Computed properties of ZnSiN2 (P21/c)

ZnSiN2 was derived from ZnGeN2 (Pna21) by replacing Ge by Si, then relaxing it anew from a structure of space group P21/c.

PBE: plane-wave DFT (VASP), gave the structure
HSE06@PBE: hybrid DFT (GPAW), at the PBE geometry
PET-MAD-S 1.6: machine-learned potential, relaxed for itself

Computing times, on virtual CPUs of a shared server
Method | k-points | One run
PBE (VASP) | 5×4×5 | not given
HSE06@PBE (GPAW) | 3×2×3 | 3 min on 4 CPUs
PET-MAD-S 1.6 | n/a | under 1 s on 1 CPU
One run is the wall time to compute the 16-atom cell from scratch, at fixed geometry with those k-points, plus any analysis of its bands, orbitals and charges, which differs between methods.

Property | Method and value
Band gap (eV) | PBE gives 2.99, HSE06@PBE gives 4.41
Formation energy (eV/atom) | PBE gives −0.693, PET-MAD-S 1.6 gives −0.908
Volume per atom (Å³) | PBE gives 11.15, PET-MAD-S 1.6 gives 10.82
Bulk modulus (GPa) | PET-MAD-S 1.6 gives 182
Harmonic-mean electron mass (m_e) | PBE gives 0.320

In PBE the gap is indirect; the conduction edge is mainly N s and Zn s. In GPAW, PBE gives a formation energy of −0.635 eV/atom.

A sample of this composition has been made, with a cell that fits Pna21 (Häusler et al., 2017).

At 0 K, PET-MAD-S 1.6 finds no imaginary vibration in a supercell of 64 atoms. In PBE another structure, of space group Pna21, lies 89 meV/atom lower.

data_ZnSiN2
_symmetry_space_group_name_H-M 'P21/c'
_symmetry_Int_Tables_number 14
_cell_length_a 5.372
_cell_length_b 6.27
_cell_length_c 5.303
_cell_angle_alpha 90
_cell_angle_beta 92.52
_cell_angle_gamma 90
loop_
_atom_site_label
_atom_site_fract_x
_atom_site_fract_y
_atom_site_fract_z
N1 0.1762 0.3846 0.4349
N2 0.723 0.3415 0.1086
Zn1 0.3301 0.3709 0.099
Si1 0.1568 0.8629 0.0799